Relaxed structures: VW2Si6

Films of VW2Si6 with (010) faces were cut to different thicknesses. Each has the bulk's composition, and bare surfaces. Indices refer to the conventional cell of the ordered crystal (C2/m). On the tetragonal axes of the simpler crystal in which V and W aren't told apart, (010) is of the type {110}. The in-plane lattice was held at the bulk's, and all atoms relaxed.

VW2Si6 (C2/m), relaxed in PBEsol:
{"group": "C2/m", "cell": {"a": 11.892, "b": 4.489, "c": 4.498, "beta": 101.05}, "sites": [["Si", "4i", 0.0552, 0.5, 0.2845], ["Si", "4i", 0.1078, 0, 0.0537], ["Si", "4i", 0.2172, 0, 0.6063], ["V", "2c", 0, 0, 0.5], ["W", "4i", 0.167, 0.5, 0.8352]]}

The (010) surface of VW2Si6 (C2/m), 4.5 Å film, relaxed in PBEsol:
18
Lattice="11.8805 -0.0006 0 -0.8402 4.4191 0 0 0 15.2445" pbc="T T F"
Si 10.957 0.865 6.278
Si 0.084 3.553 6.278
Si 8.437 0.419 6.354
Si 2.603 3.999 6.354
Si 4.246 2.033 6.513
Si 6.795 2.386 6.513
W 1.639 1.548 6.661
W 9.401 2.87 6.661
V 5.94 0 6.934
V -0.42 2.21 8.31
W 3.881 0.661 8.584
W 7.159 3.758 8.584
Si 1.274 0.177 8.732
Si 9.766 4.242 8.732
Si 8.964 1.79 8.89
Si 2.077 2.629 8.89
Si 6.444 1.344 8.967
Si 4.596 3.075 8.967

The (010) surface of VW2Si6 (C2/m), 6.7 Å film, relaxed in PBEsol:
27
Lattice="11.8805 -0.0006 0 -0.8402 4.4191 0 0 0 17.489" pbc="T T F"
Si 8.461 0.45 6.443
Si 2.58 3.969 6.443
Si 11.043 1.022 6.456
Si 4.247 1.954 6.502
Si 6.794 2.464 6.502
Si -0.002 3.397 6.456
V 5.94 0 6.598
W 1.691 1.47 6.621
W 9.349 2.949 6.621
Si 1.243 0.25 8.744
W 3.831 0.731 8.744
Si 6.369 1.195 8.744
Si 8.967 1.724 8.744
V -0.42 2.21 8.744
Si 2.074 2.695 8.744
Si 4.672 3.224 8.744
W 7.209 3.688 8.744
Si 9.798 4.169 8.744
V 5.94 0 10.891
W 1.691 1.47 10.868
W 9.349 2.949 10.868
Si 8.461 0.45 11.046
Si 11.043 1.022 11.033
Si 4.247 1.954 10.987
Si 6.794 2.464 10.987
Si -0.002 3.397 11.033
Si 2.58 3.969 11.046

The (010) surface of VW2Si6 (C2/m), 9.0 Å film, relaxed in PBEsol:
36
Lattice="11.8805 -0.0006 0 -0.8402 4.4191 0 0 0 19.7335" pbc="T T F"
Si 8.452 0.449 6.435
Si 2.589 3.969 6.435
Si 11.039 1.028 6.46
Si 4.24 1.953 6.49
Si 6.8 2.466 6.49
Si 0.002 3.39 6.46
V 5.94 0 6.571
W 1.696 1.464 6.605
W 9.345 2.954 6.605
Si 1.238 0.243 8.738
W 3.821 0.737 8.748
Si 6.368 1.199 8.727
Si 8.969 1.718 8.729
Si 2.072 2.701 8.729
Si 4.672 3.22 8.727
W 7.219 3.681 8.748
Si 9.803 4.176 8.738
V -0.42 2.21 8.751
V 5.94 0 10.982
Si 8.432 0.491 11.005
Si 11.032 1.01 11.006
W 1.699 1.472 10.985
Si 4.283 1.967 10.995
Si 6.758 2.452 10.995
W 9.341 2.947 10.985
Si 0.008 3.409 11.006
Si 2.608 3.927 11.005
W 3.825 0.745 13.128
W 7.216 3.673 13.128
Si 1.28 0.256 13.244
V -0.42 2.21 13.163
Si 9.761 4.162 13.244
Si 6.362 1.18 13.273
Si 8.949 1.759 13.298
Si 2.091 2.659 13.298
Si 4.678 3.238 13.273
